Relaxed structures: LaCoGe2

The outermost plane of Co on both faces of a (001) film of LaCoGe2 was replaced by Fe, Ni or Cu. The film has 16 atoms in its cell. They relaxed, at the in-plane lattice that an earlier step gave it.

A (001) film of LaCoGe2, about 8 Å thick, relaxed in PBEsol:
16
Lattice="8.6085 -0.0011 0 -1.052 4.1248 0 0 0 19.3042" pbc="T T F"
Ge 3.622 3.12 6.427
Ge 7.399 1.887 6.468
La 1.804 0.46 6.579
Co 5.163 1.317 6.616
Co 2.406 2.81 8.518
Ge 0.153 2.236 8.562
La 5.802 3.676 8.609
Ge 4.054 1.034 8.666
Ge 3.503 3.09 10.638
La 1.755 0.447 10.695
Ge 7.404 1.888 10.742
Co 5.151 1.314 10.786
Co 2.394 2.807 12.688
La 5.753 3.664 12.726
Ge 0.158 2.237 12.836
Ge 3.934 1.003 12.878

A (001) film of LaCoGe2, about 8 Å thick, relaxed in r2SCAN:
16
Lattice="8.6085 -0.0011 0 -1.052 4.1248 0 0 0 19.3042" pbc="T T F"
Ge 7.413 1.891 6.449
Ge 3.624 3.121 6.39
La 1.797 0.458 6.507
Co 5.172 1.319 6.572
Ge 0.162 2.238 8.546
Co 2.42 2.814 8.506
Ge 4.063 1.036 8.639
La 5.806 3.677 8.606
La 1.75 0.446 10.698
Ge 3.494 3.088 10.665
Co 5.136 1.31 10.798
Ge 7.394 1.886 10.758
Co 2.385 2.805 12.733
La 5.76 3.666 12.797
Ge 3.932 1.003 12.915
Ge 0.144 2.233 12.855

A (001) film of LaCoGe2, about 8 Å thick, with Fe for the outermost Co, spin-polarized, relaxed in PBEsol:
16
Lattice="8.6085 -0.0011 0 -1.052 4.1248 0 0 0 19.4521" pbc="T T F"
Ge 3.514 3.093 6.427
La 1.767 0.451 6.64
Fe 5.14 1.311 6.604
Ge 7.448 1.9 6.568
Co 2.426 2.815 8.603
Ge 4.042 1.031 8.721
Ge 0.174 2.241 8.657
La 5.796 3.675 8.665
Ge 3.515 3.093 10.731
La 1.76 0.449 10.787
Co 5.13 1.308 10.849
Ge 7.383 1.883 10.795
Fe 2.416 2.813 12.848
La 5.789 3.673 12.812
Ge 0.109 2.224 12.884
Ge 4.043 1.031 13.025

A (001) film of LaCoGe2, about 8 Å thick, with Fe for the outermost Co, spin-polarized, relaxed in r2SCAN (doubtful):
16
Lattice="8.6085 -0.0011 0 -1.052 4.1248 0 0 0 19.4521" pbc="T T F"
Ge 3.455 3.078 6.346
Fe 5.136 1.31 6.541
Ge 7.488 1.91 6.549
La 1.738 0.443 6.563
Co 2.445 2.82 8.564
La 5.809 3.678 8.65
Ge 4.021 1.025 8.709
Ge 0.172 2.24 8.653
Ge 3.536 3.098 10.743
La 1.747 0.446 10.802
Ge 7.384 1.883 10.799
Co 5.111 1.304 10.888
Ge 0.068 2.214 12.903
Fe 2.42 2.814 12.911
La 5.818 3.68 12.889
Ge 4.101 1.046 13.106

A (001) film of LaCoGe2, about 8 Å thick, with Ni for the outermost Co, relaxed in PBEsol:
16
Lattice="8.6085 -0.0011 0 -1.052 4.1248 0 0 0 19.4521" pbc="T T F"
Ge 7.459 1.902 6.544
Ge 3.558 3.104 6.512
La 1.803 0.46 6.63
Ni 5.182 1.322 6.671
Ge 0.165 2.239 8.649
Co 2.415 2.813 8.636
Ge 4.034 1.029 8.722
La 5.816 3.68 8.663
Ge 3.522 3.095 10.73
La 1.74 0.444 10.789
Co 5.141 1.311 10.816
Ge 7.392 1.885 10.803
Ni 2.375 2.802 12.781
La 5.754 3.664 12.822
Ge 3.998 1.02 12.94
Ge 0.098 2.222 12.908

A (001) film of LaCoGe2, about 8 Å thick, with Ni for the outermost Co, relaxed in r2SCAN:
16
Lattice="8.6085 -0.0011 0 -1.052 4.1248 0 0 0 19.4521" pbc="T T F"
Ge 7.466 1.904 6.526
Ge 3.556 3.104 6.473
La 1.803 0.46 6.554
Ni 5.184 1.322 6.639
Ge 0.172 2.24 8.632
Co 2.427 2.815 8.626
Ge 4.04 1.03 8.702
La 5.822 3.681 8.655
Ge 3.517 3.093 10.75
La 1.735 0.442 10.797
Co 5.13 1.308 10.826
Ge 7.385 1.883 10.82
Ni 2.373 2.802 12.813
Ge 0.09 2.22 12.926
La 5.754 3.664 12.898
Ge 4 1.02 12.979

A (001) film of LaCoGe2, about 8 Å thick, with Cu for the outermost Co, relaxed in PBEsol:
16
Lattice="8.6085 -0.0011 0 -1.052 4.1248 0 0 0 19.4521" pbc="T T F"
Ge 7.553 1.926 6.529
Ge 3.483 3.085 6.533
La 1.813 0.462 6.607
Cu 5.215 1.33 6.608
La 5.832 3.684 8.635
Ge 3.989 1.017 8.727
Ge 0.169 2.24 8.663
Co 2.409 2.811 8.696
Ge 3.568 3.106 10.725
La 1.724 0.44 10.817
Co 5.148 1.313 10.756
Ge 7.387 1.884 10.789
Cu 2.341 2.794 12.844
La 5.743 3.661 12.846
Ge 4.074 1.039 12.919
Ge 0.003 2.197 12.923

A (001) film of LaCoGe2, about 8 Å thick, with Cu for the outermost Co, relaxed in r2SCAN:
16
Lattice="8.6085 -0.0011 0 -1.052 4.1248 0 0 0 19.4521" pbc="T T F"
La 1.816 0.463 6.529
Ge 7.563 1.929 6.514
Ge 3.481 3.084 6.504
Cu 5.22 1.331 6.574
Ge 0.175 2.241 8.649
La 5.839 3.686 8.617
Ge 3.989 1.017 8.709
Co 2.418 2.813 8.698
Ge 3.568 3.106 10.743
La 1.717 0.438 10.835
Co 5.139 1.311 10.754
Ge 7.382 1.883 10.803
Ge 4.075 1.039 12.948
Ge -0.007 2.195 12.938
Cu 2.337 2.792 12.878
La 5.74 3.661 12.923
